Relaxed structures: KNbS3

A uniaxial stress strained KNbS3 along [001]. Positive strain is tensile. The atoms and the rest of the lattice relaxed, so that the only stress is the imposed one.

KNbS3 (Amm2), relaxed in optPBE-vdW (VASP) (doubtful: it relaxed to a cell whose proportions differ from the given one's by over 8%):
{"group": "Amm2", "cell": {"a": 4.507, "b": 7.273, "c": 7.753}, "sites": [["K", "2a", 0, 0, 0.002], ["Nb", "2b", 0.5, 0, 0.5597], ["S", "2a", 0, 0, 0.4419], ["S", "4e", 0.5, 0.2421, 0.7367]]}

KNbS3 (Amm2), relaxed in r2SCAN (VASP) (doubtful: it relaxed to a cell whose proportions differ from the given one's by over 8%):
{"group": "Amm2", "cell": {"a": 4.495, "b": 7.229, "c": 7.682}, "sites": [["K", "2a", 0, 0, 0.0034], ["Nb", "2b", 0.5, 0, 0.5584], ["S", "2a", 0, 0, 0.4428], ["S", "4e", 0.5, 0.2413, 0.7362]]}

KNbS3 (Amm2), -1.2% uniaxial strain along [001], relaxed in PBEsol (Quantum ESPRESSO) (doubtful: the k-mesh, or the interpolation on it, may be too coarse):
{"group": "Amm2", "cell": {"a": 4.656, "b": 6.909, "c": 7.088}, "sites": [["K", "2a", 0, 0, 0.993], ["Nb", "2b", 0.5, 0, 0.5464], ["S", "2a", 0, 0, 0.4493], ["S", "4e", 0.5, 0.248, 0.2442]]}

KNbS3 (Amm2), -1.2% uniaxial strain along [001], relaxed in LDA (GPAW):
{"group": "Amm2", "cell": {"a": 4.623, "b": 6.816, "c": 6.945}, "sites": [["K", "2a", 0, 0, 0.9917], ["Nb", "2b", 0.5, 0, 0.5449], ["S", "2a", 0, 0, 0.4465], ["S", "4e", 0.5, 0.2468, 0.2469]]}

KNbS3 (Amm2), -1.2% uniaxial strain along [001], relaxed in optPBE-vdW (VASP) (doubtful: it relaxed to a cell whose proportions differ from the given one's by over 8%):
{"group": "Amm2", "cell": {"a": 4.52, "b": 7.267, "c": 7.707}, "sites": [["K", "2a", 0, 0, 0.0017], ["Nb", "2b", 0.5, 0, 0.5589], ["S", "2a", 0, 0, 0.4421], ["S", "4e", 0.5, 0.2423, 0.7371]]}

KNbS3 (Amm2), -1.2% uniaxial strain along [001], relaxed in r2SCAN (VASP) (doubtful: it relaxed to a cell whose proportions differ from the given one's by over 8%):
{"group": "Amm2", "cell": {"a": 4.527, "b": 7.194, "c": 7.592}, "sites": [["K", "2a", 0, 0, 0.0022], ["Nb", "2b", 0.5, 0, 0.5567], ["S", "2a", 0, 0, 0.4438], ["S", "4e", 0.5, 0.2425, 0.7371]]}

KNbS3 (Amm2), -2.4% uniaxial strain along [001], relaxed in PBEsol (Quantum ESPRESSO) (doubtful: the k-mesh, or the interpolation on it, may be too coarse):
{"group": "Amm2", "cell": {"a": 4.684, "b": 6.912, "c": 7.002}, "sites": [["K", "2a", 0, 0, 0.9917], ["Nb", "2b", 0.5, 0, 0.5436], ["S", "2a", 0, 0, 0.4519], ["S", "4e", 0.5, 0.2479, 0.2449]]}

KNbS3 (Amm2), -2.4% uniaxial strain along [001], relaxed in LDA (GPAW):
{"group": "Amm2", "cell": {"a": 4.648, "b": 6.837, "c": 6.861}, "sites": [["K", "2a", 0, 0, 0.9904], ["Nb", "2b", 0.5, 0, 0.5428], ["S", "2a", 0, 0, 0.4492], ["S", "4e", 0.5, 0.247, 0.2473]]}

KNbS3 (Amm2), -2.4% uniaxial strain along [001], relaxed in optPBE-vdW (VASP) (doubtful: it relaxed to a cell whose proportions differ from the given one's by over 8%):
{"group": "Amm2", "cell": {"a": 4.555, "b": 7.228, "c": 7.613}, "sites": [["K", "2a", 0, 0, 0.0005], ["Nb", "2b", 0.5, 0, 0.5573], ["S", "2a", 0, 0, 0.4431], ["S", "4e", 0.5, 0.2436, 0.738]]}

KNbS3 (Amm2), -2.4% uniaxial strain along [001], relaxed in r2SCAN (VASP) (doubtful: it relaxed to a cell whose proportions differ from the given one's by over 8%):
{"group": "Amm2", "cell": {"a": 4.56, "b": 7.161, "c": 7.499}, "sites": [["K", "2a", 0, 0, 0.001], ["Nb", "2b", 0.5, 0, 0.5551], ["S", "2a", 0, 0, 0.445], ["S", "4e", 0.5, 0.2436, 0.738]]}

KNbS3 (Amm2), -3.6% uniaxial strain along [001], relaxed in PBEsol (Quantum ESPRESSO) (doubtful: the k-mesh, or the interpolation on it, may be too coarse):
{"group": "Amm2", "cell": {"a": 4.716, "b": 6.921, "c": 6.916}, "sites": [["K", "2a", 0, 0, 0.9905], ["Nb", "2b", 0.5, 0, 0.5403], ["S", "2a", 0, 0, 0.4569], ["S", "4e", 0.5, 0.2476, 0.2446]]}

KNbS3 (Amm2), -3.6% uniaxial strain along [001], relaxed in LDA (GPAW):
{"group": "Amm2", "cell": {"a": 4.68, "b": 6.856, "c": 6.776}, "sites": [["K", "2a", 0, 0, 0.9894], ["Nb", "2b", 0.5, 0, 0.5394], ["S", "2a", 0, 0, 0.4546], ["S", "4e", 0.5, 0.247, 0.2468]]}

KNbS3 (Amm2), -3.6% uniaxial strain along [001], relaxed in optPBE-vdW (VASP) (doubtful: it relaxed to a cell whose proportions differ from the given one's by over 8%):
{"group": "Amm2", "cell": {"a": 4.588, "b": 7.2, "c": 7.52}, "sites": [["K", "2a", 0, 0, 0.9992], ["Nb", "2b", 0.5, 0, 0.5557], ["S", "2a", 0, 0, 0.4442], ["S", "4e", 0.5, 0.2446, 0.739]]}

KNbS3 (Amm2), -3.6% uniaxial strain along [001], relaxed in r2SCAN (VASP) (doubtful: it relaxed to a cell whose proportions differ from the given one's by over 8%):
{"group": "Amm2", "cell": {"a": 4.591, "b": 7.137, "c": 7.407}, "sites": [["K", "2a", 0, 0, 0.9996], ["Nb", "2b", 0.5, 0, 0.5535], ["S", "2a", 0, 0, 0.4462], ["S", "4e", 0.5, 0.2446, 0.7389]]}

KNbS3 (Amm2), -3.6% uniaxial strain along [001], other dimensions held, relaxed in PBEsol (Quantum ESPRESSO) (doubtful: the k-mesh, or the interpolation on it, may be too coarse):
{"group": "Amm2", "cell": {"a": 4.631, "b": 6.9, "c": 6.916}, "sites": [["K", "2a", 0, 0, 0.99], ["Nb", "2b", 0.5, 0, 0.5444], ["S", "2a", 0, 0, 0.447], ["S", "4e", 0.5, 0.2477, 0.2477]]}

KNbS3 (Amm2), -3.6% uniaxial strain along [001], other dimensions held, relaxed in LDA (GPAW):
{"group": "Amm2", "cell": {"a": 4.6, "b": 6.796, "c": 6.776}, "sites": [["K", "2a", 0, 0, 0.9884], ["Nb", "2b", 0.5, 0, 0.5437], ["S", "2a", 0, 0, 0.4449], ["S", "4e", 0.5, 0.2462, 0.25]]}

KNbS3 (Amm2), -3.6% uniaxial strain along [001], other dimensions held, relaxed in optPBE-vdW (VASP) (doubtful: it relaxed to a cell whose proportions differ from the given one's by over 8%):
{"group": "Amm2", "cell": {"a": 4.485, "b": 7.31, "c": 7.52}, "sites": [["K", "2a", 0, 0, 0.0004], ["Nb", "2b", 0.5, 0, 0.558], ["S", "2a", 0, 0, 0.4378], ["S", "4e", 0.5, 0.2413, 0.7404]]}

KNbS3 (Amm2), -3.6% uniaxial strain along [001], other dimensions held, relaxed in r2SCAN (VASP) (doubtful: it relaxed to a cell whose proportions differ from the given one's by over 8%):
{"group": "Amm2", "cell": {"a": 4.495, "b": 7.23, "c": 7.407}, "sites": [["K", "2a", 0, 0, 0.0004], ["Nb", "2b", 0.5, 0, 0.5558], ["S", "2a", 0, 0, 0.4399], ["S", "4e", 0.5, 0.2417, 0.7404]]}
